Relaxed structures: MnPd

In MnPd, one Mn atom in 16 was replaced by Mg, Pb or Bi. All runs used one cell of 32 atoms, in which the atoms and the lattice relaxed.

MnPd (P4/mmm), spin-polarized, relaxed in r2SCAN:
{"group": "P4/mmm", "cell": {"a": 2.9, "c": 3.539}, "sites": [["Mn", "1a", 0, 0, 0], ["Pd", "1d", 0.5, 0.5, 0.5]]}

Mg substituting for Mn in MnPd (P4/mmm), 1 in 16, spin-polarized, relaxed in r2SCAN:
{"group": "I4/mmm", "cell": {"a": 8.236, "c": 14.093}, "sites": [["Mg", "2a", 0, 0, 0], ["Mn", "2b", 0, 0, 0.5], ["Mn", "4c", 0, 0.5, 0], ["Mn", "4d", 0, 0.5, 0.25], ["Mn", "4e", 0, 0, 0.2488], ["Mn", "8f", 0.25, 0.25, 0.25], ["Mn", "8h", 0.2462, 0.2462, 0.5], ["Pd", "16n", 0, 0.2496, 0.3742], ["Pd", "16n", 0, 0.2506, 0.1245]]}

Mg substituting for Mn in MnPd (P4/mmm), 1 in 16, spin-polarized, relaxed in PBEsol:
{"group": "I4/mmm", "cell": {"a": 7.88, "c": 14.478}, "sites": [["Mg", "2a", 0, 0, 0], ["Mn", "2b", 0, 0, 0.5], ["Mn", "4c", 0, 0.5, 0], ["Mn", "4d", 0, 0.5, 0.25], ["Mn", "4e", 0, 0, 0.2483], ["Mn", "8f", 0.25, 0.25, 0.25], ["Mn", "8h", 0.2425, 0.2425, 0.5], ["Pd", "16n", 0, 0.2495, 0.3736], ["Pd", "16n", 0, 0.2515, 0.1248]]}

Pb substituting for Mn in MnPd (P4/mmm), 1 in 16, spin-polarized, relaxed in r2SCAN:
{"group": "I4/mmm", "cell": {"a": 8.189, "c": 14.456}, "sites": [["Mn", "2b", 0, 0, 0.5], ["Mn", "4c", 0, 0.5, 0], ["Mn", "4d", 0, 0.5, 0.25], ["Mn", "4e", 0, 0, 0.2511], ["Mn", "8f", 0.25, 0.25, 0.25], ["Mn", "8h", 0.2428, 0.2428, 0.5], ["Pb", "2a", 0, 0, 0], ["Pd", "16n", 0, 0.2493, 0.3741], ["Pd", "16n", 0, 0.2547, 0.1277]]}

Pb substituting for Mn in MnPd (P4/mmm), 1 in 16, spin-polarized, relaxed in PBEsol:
{"group": "I4/mmm", "cell": {"a": 7.884, "c": 14.667}, "sites": [["Mn", "2b", 0, 0, 0.5], ["Mn", "4c", 0, 0.5, 0], ["Mn", "4d", 0, 0.5, 0.25], ["Mn", "4e", 0, 0, 0.2502], ["Mn", "8f", 0.25, 0.25, 0.25], ["Mn", "8h", 0.239, 0.239, 0.5], ["Pb", "2a", 0, 0, 0], ["Pd", "16n", 0, 0.249, 0.3736], ["Pd", "16n", 0, 0.2551, 0.1277]]}

Bi substituting for Mn in MnPd (P4/mmm), 1 in 16, spin-polarized, relaxed in r2SCAN:
{"group": "I4/mmm", "cell": {"a": 8.179, "c": 14.532}, "sites": [["Bi", "2a", 0, 0, 0], ["Mn", "2b", 0, 0, 0.5], ["Mn", "4c", 0, 0.5, 0], ["Mn", "4d", 0, 0.5, 0.25], ["Mn", "4e", 0, 0, 0.2516], ["Mn", "8f", 0.25, 0.25, 0.25], ["Mn", "8h", 0.2422, 0.2422, 0.5], ["Pd", "16n", 0, 0.2492, 0.3741], ["Pd", "16n", 0, 0.2556, 0.1286]]}

Bi substituting for Mn in MnPd (P4/mmm), 1 in 16, spin-polarized, relaxed in PBEsol:
{"group": "I4/mmm", "cell": {"a": 7.876, "c": 14.728}, "sites": [["Bi", "2a", 0, 0, 0], ["Mn", "2b", 0, 0, 0.5], ["Mn", "4c", 0, 0.5, 0], ["Mn", "4d", 0, 0.5, 0.25], ["Mn", "4e", 0, 0, 0.2506], ["Mn", "8f", 0.25, 0.25, 0.25], ["Mn", "8h", 0.2385, 0.2385, 0.5], ["Pd", "16n", 0, 0.2489, 0.3737], ["Pd", "16n", 0, 0.2558, 0.1284]]}
